Computed properties of In3Al3N5P (P3m1)

This crystal was built from Ga3Al3N5P (P3m1; itself made from GaN by substitution) by replacing Ga by In.

How was it computed?
The geometry is from PBE (Quantum ESPRESSO, 50 Ry cutoff) under symmetry constraints. Values from the machine-learned potential PET-OMat-S follow a separate relaxation.

Computing times, on virtual CPUs of a shared server
Method | k-points | One run
PBE (Quantum ESPRESSO) | 11×11×2 | 3.4 min on 8 CPUs
r2SCAN (VASP) | 11×11×2 | not given
HSE06 (VASP) | 6×6×1 | not given
PET-OMat-S | n/a | under 1 s on 1 CPU
One run is the wall time to compute the 12-atom cell from scratch, at fixed geometry with those k-points, plus any analysis of its bands, orbitals and charges, which differs between methods.

The formation energy's elemental references include orthorhombic P.

What does the calculation predict?
Formation energy (eV/atom): PBE gives −0.391, PET-OMat-S gives −0.454
Volume per atom (Å³): PBE gives 14.46, PET-OMat-S gives 14.44
Bulk modulus (GPa): PET-OMat-S gives 128

It has no band gap in PBE.

What is known of its stability?
At 0 K, PET-OMat-S finds no imaginary vibration in a supercell of 48 atoms.

Where are the atoms?
The crystal is trigonal (P3m1). Its primitive cell in extended XYZ format, in Å:
12
Lattice="2.9461 1.701 0 -2.9461 1.701 0 0 0 17.3115" pbc="T T T"
N 0 0 5.371
N -0.982 1.701 2.335
N 0 0 10.822
N -0.982 1.701 8.449
N -0.982 1.701 13.177
Al 0 0 8.907
Al -0.982 1.701 11.259
Al 0 0 13.611
P 0 0 16.034
In 0 0 3.189
In -0.982 1.701 6.18
In -0.982 1.701 0.207